Computed properties of CdCuBi4S8 (C2/m)

CdCuBi4S8 was modelled from HgBi2S4 (C2/m) by replacing Hg by Cu, then replacing 50% of the Cu by Cd in an ordered pattern.

Structure relaxed by r2SCAN in our DFT code. Relaxed separately: PBEsol (our DFT code) and the machine-learned potential MACE-MPA-0.

Computing times, on virtual CPUs of a shared AMD EPYC server
Method | k-points | One run
r2SCAN (our DFT code) | 9×9×9 | 3.1 min on 4 CPUs
r2SCAN (VASP) | 9×9×9 | not given
PBEsol (our DFT code) | 9×9×9 | 2.5 min on 4 CPUs
MACE-MPA-0 | n/a | under 1 s on 1 CPU
PBEsol+DMFT (w2dynamics) | 10×10×10 | not given
One run is the wall time to compute the 14-atom cell from scratch, at fixed geometry with those k-points, plus any analysis of its bands, orbitals and charges, which differs between methods. DMFT's k-points and times are for primitive cells, which can have fewer atoms, and one run covers its bands and all the iterations of its loop.

A machine-learned potential finds that this structure, once disturbed, distorts and gains at least 8 meV per atom. The formation energy's elemental references include the S8 molecule. The density of states is a broadened average over interpolated bands, and can be 20% or more from the value at the Fermi level itself.

data_CdCuBi4S8
_symmetry_space_group_name_H-M 'C2/m'
_symmetry_Int_Tables_number 12
_cell_length_a 12.889
_cell_length_b 3.99
_cell_length_c 14.68
_cell_angle_alpha 90
_cell_angle_beta 116.03
_cell_angle_gamma 90
loop_
_atom_site_label
_atom_site_fract_x
_atom_site_fract_y
_atom_site_fract_z
S1 0.1693 0 0.1767
S2 0.4924 0 0.3423
S3 0.378 0 0.0433
S4 0.1642 0 0.5593
Cd1 0 0 0
Cu1 0 0.5 0.5
Bi1 0.1525 0 0.3758
Bi2 0.7902 0 0.1418

At 0 K, MACE-MPA-0 finds it unstable, with imaginary vibration at the zone centre (down to 61i cm⁻¹).

Method | Formation energy (eV/atom) | Volume per atom (Å³) | Density of states within 0.4 eV of E_F (states/eV per atom)
r2SCAN | −0.429 | 24.23 | 0.27
PBEsol | −0.365 | 22.89 | 0.31
MACE-MPA-0 | −0.342 | 24.52 | n/a

It has no band gap in r2SCAN, and the states at the Fermi level are mainly S p and Cu d. Dynamical mean-field theory (PBEsol+DMFT in w2dynamics; U = 9.4 eV and J = 0.98 eV on Cu d; a static U of 3 eV on S p) describes the paramagnet at 600 K. Such results depend on U and J, and some true Mott insulators stay metals. The paramagnet is a Fermi liquid. It has a mass enhancement of 1.0 and no large unscreened d moment.